Crystal record: Ni5Ge (Cmme)

The starting structure is a calculated one, made by putting other elements into a structure from the Materials Project or the Crystallography Open Database and relaxing it with the learned potential PET-OMat.

How was it computed?
We optimised the atoms and lattice with plane-wave r2SCAN in our DFT code, keeping the symmetry. We then ran the hybrid HSE06 (our DFT code) on the result. For comparison we relaxed it with PBEsol (our DFT code).

Computing times, on virtual CPUs of a shared Intel Xeon server
Method | k-points | One run
r2SCAN (our DFT code) | 8×8×5 | 1.9 min on 6 CPUs
r2SCAN (VASP) | 8×8×5 | not given
PBEsol (our DFT code) | 8×8×5 | 3.4 min on 2 CPUs
r2SCAN (our DFT code, second run) | 8×8×5 | 64 s on 4 CPUs
HSE06 (our DFT code) | 8×8×5 | 3.5 min on 16 CPUs
HSEsol (our DFT code) | 8×8×5 | 4 min on 16 CPUs
PBEsol+DMFT (w2dynamics) | 8×8×4 | not given
One run is the wall time to compute the 12-atom cell from scratch, at fixed geometry with those k-points, plus any analysis of its bands, orbitals and charges, which differs between methods. DMFT's k-points and times are for primitive cells, which can have fewer atoms, and one run covers its bands and all the iterations of its loop.

r2SCAN tends to overstate a metal's moments. HSE06 tends to make a metal's bands too wide and its moments too large, so a GGA is often nearer to measurement. The density of states is a broadened average over interpolated bands, and can be 20% or more from the value at the Fermi level itself. The spins were started parallel, and another order may lie lower.

What does the calculation predict?
Formation energy (eV/atom): r2SCAN gives −0.118, PBEsol gives −0.193
Spin moment per atom (μB): r2SCAN gives 0.30, HSE06 gives 0.49, PBEsol gives 0.10
Volume per atom (Å³): r2SCAN gives 10.87, PBEsol gives 10.74
Bulk modulus (GPa): PBEsol gives 222
Density of states within 0.4 eV of E_F (states/eV per atom): r2SCAN gives 1.01, HSE06 gives 0.37, PBEsol gives 1.37
Shear modulus (GPa): PBEsol gives 78

It has no band gap in r2SCAN, and the states at the Fermi level are mainly Ni d. It has none in HSE06 or HSEsol either. Dynamical mean-field theory (PBEsol+DMFT in w2dynamics; U = 8.5 eV and J = 0.93 eV on Ni d) describes the paramagnet at 600 K. Such results depend on U and J. The paramagnet is a Fermi liquid. It has a mass enhancement of 1.8 and no large unscreened d moment.

What is known of its stability?
At 0 K, PBEsol finds no imaginary vibration at the zone centre.

Where are the atoms?
{"space_group": "Cmme (No. 67)", "abc_angstrom": [4.989, 6.927, 7.545], "angles": [90, 90, 90], "sites": [["Ni", "4a", 0.25, 0, 0], ["Ni", "4g", 0, 0.75, 0.1721], ["Ni", "4g", 0, 0.25, 0.5008], ["Ni", "8l", 0.25, 0, 0.3366], ["Ge", "4g", 0, 0.25, 0.1671]]}